Relaxed structures: CuInS2

In CuInS2, one In atom in 8 was replaced by Pt or Bi. All runs used one cell of 32 atoms, in which the atoms and the lattice relaxed.

CuInS2 (P-4m2), relaxed in PBEsol+U (our DFT code):
{"group": "P-4m2", "cell": {"a": 3.917, "c": 5.478}, "sites": [["Cu", "1a", 0, 0, 0], ["In", "1c", 0.5, 0.5, 0.5], ["S", "2g", 0, 0.5, 0.2235]]}

CuInS2 (P-4m2), relaxed in PBEsol0 (our DFT code):
{"group": "P-4m2", "cell": {"a": 3.903, "c": 5.446}, "sites": [["Cu", "1a", 0, 0, 0], ["In", "1c", 0.5, 0.5, 0.5], ["S", "2g", 0, 0.5, 0.2259]]}

Pt substituting for In in CuInS2 (P-4m2), 1 in 8, spin-polarized, relaxed in PBEsol (VASP) (doubtful):
{"group": "I-42m", "cell": {"a": 10.902, "c": 10.981}, "sites": [["Cu", "16j", 0.0041, 0.247, 0.2531], ["In", "2b", 0, 0, 0.5], ["In", "4c", 0, 0.5, 0], ["In", "8i", 0.2403, 0.2403, 0.0036], ["Pt", "2a", 0, 0, 0], ["S", "8i", 0.1135, 0.1135, 0.1414], ["S", "8i", 0.1281, 0.1281, 0.6368], ["S", "16j", 0.1234, 0.3719, 0.8589]]}

Pt substituting for In in CuInS2 (P-4m2), 1 in 8, spin-polarized, relaxed in PBEsol+U (our DFT code) (doubtful):
{"group": "I-42m", "cell": {"a": 10.926, "c": 11.043}, "sites": [["Cu", "16j", 0.0029, 0.2477, 0.2535], ["In", "2b", 0, 0, 0.5], ["In", "4c", 0, 0.5, 0], ["In", "8i", 0.2408, 0.2408, 0.0034], ["Pt", "2a", 0, 0, 0], ["S", "8i", 0.1131, 0.1131, 0.1396], ["S", "8i", 0.1282, 0.1282, 0.6345], ["S", "16j", 0.1234, 0.3718, 0.8614]]}

Pt substituting for In in CuInS2 (P-4m2), 1 in 8, spin-polarized, relaxed in r2SCAN+D3(BJ)-ATM (our DFT code) (doubtful):
{"group": "I-42m", "cell": {"a": 10.934, "c": 11.024}, "sites": [["Cu", "16j", 0.0041, 0.2471, 0.2533], ["In", "2b", 0, 0, 0.5], ["In", "4c", 0, 0.5, 0], ["In", "8i", 0.2401, 0.2401, 0.0036], ["Pt", "2a", 0, 0, 0], ["S", "8i", 0.1145, 0.1145, 0.1416], ["S", "8i", 0.1283, 0.1283, 0.6349], ["S", "16j", 0.1233, 0.3719, 0.8607]]}

Bi substituting for In in CuInS2 (P-4m2), 1 in 8, relaxed in r2SCAN (our DFT code):
{"group": "I-42m", "cell": {"a": 11.207, "c": 11.004}, "sites": [["Bi", "2a", 0, 0, 0], ["Cu", "16j", 0.001, 0.2516, 0.7493], ["In", "2b", 0, 0, 0.5], ["In", "4c", 0, 0.5, 0], ["In", "8i", 0.2473, 0.2473, 0.5004], ["S", "8i", 0.1235, 0.1235, 0.6397], ["S", "8i", 0.135, 0.135, 0.1493], ["S", "16j", 0.1243, 0.3749, 0.8626]]}

Bi substituting for In in CuInS2 (P-4m2), 1 in 8, relaxed in PBEsol (VASP):
{"group": "I-42m", "cell": {"a": 11.118, "c": 10.93}, "sites": [["Bi", "2a", 0, 0, 0], ["Cu", "16j", 0.0014, 0.2515, 0.7492], ["In", "2b", 0, 0, 0.5], ["In", "4c", 0, 0.5, 0], ["In", "8i", 0.2475, 0.2475, 0.5001], ["S", "8i", 0.1237, 0.1237, 0.6414], ["S", "8i", 0.1348, 0.1348, 0.1511], ["S", "16j", 0.1245, 0.3751, 0.8605]]}

Bi substituting for In in CuInS2 (P-4m2), 1 in 8, relaxed in PBEsol+U (our DFT code):
{"group": "I-42m", "cell": {"a": 11.167, "c": 10.968}, "sites": [["Bi", "2a", 0, 0, 0], ["Cu", "16j", 0.0012, 0.252, 0.7491], ["In", "2b", 0, 0, 0.5], ["In", "4c", 0, 0.5, 0], ["In", "8i", 0.2468, 0.2468, 0.5002], ["S", "8i", 0.1233, 0.1233, 0.6393], ["S", "8i", 0.1351, 0.1351, 0.1478], ["S", "16j", 0.1246, 0.375, 0.8631]]}

Bi substituting for In in CuInS2 (P-4m2), 1 in 8, relaxed in r2SCAN+D3(BJ)-ATM (our DFT code):
{"group": "I-42m", "cell": {"a": 11.164, "c": 10.957}, "sites": [["Bi", "2a", 0, 0, 0], ["Cu", "16j", 0.0011, 0.2516, 0.7493], ["In", "2b", 0, 0, 0.5], ["In", "4c", 0, 0.5, 0], ["In", "8i", 0.2473, 0.2473, 0.5003], ["S", "8i", 0.1235, 0.1235, 0.64], ["S", "8i", 0.1351, 0.1351, 0.1497], ["S", "16j", 0.1243, 0.3749, 0.8623]]}

Bi substituting for In in CuInS2 (P-4m2), 1 in 8, relaxed in PBEsol0 (our DFT code):
{"group": "I-42m", "cell": {"a": 11.135, "c": 10.896}, "sites": [["Bi", "2a", 0, 0, 0], ["Cu", "16j", 0.0012, 0.2519, 0.7493], ["In", "2b", 0, 0, 0.5], ["In", "4c", 0, 0.5, 0], ["In", "8i", 0.2467, 0.2467, 0.5003], ["S", "8i", 0.1232, 0.1232, 0.6382], ["S", "8i", 0.1354, 0.1354, 0.1469], ["S", "16j", 0.1245, 0.375, 0.8644]]}

Bi substituting for In in CuInS2 (P-4m2), 1 in 8, relaxed in HSE06 (our DFT code):
{"group": "I-42m", "cell": {"a": 11.266, "c": 11.052}, "sites": [["Bi", "2a", 0, 0, 0], ["Cu", "16j", 0.0008, 0.2519, 0.7494], ["In", "2b", 0, 0, 0.5], ["In", "4c", 0, 0.5, 0], ["In", "8i", 0.2466, 0.2466, 0.5005], ["S", "8i", 0.1231, 0.1231, 0.637], ["S", "8i", 0.1352, 0.1352, 0.1452], ["S", "16j", 0.1246, 0.3749, 0.8658]]}
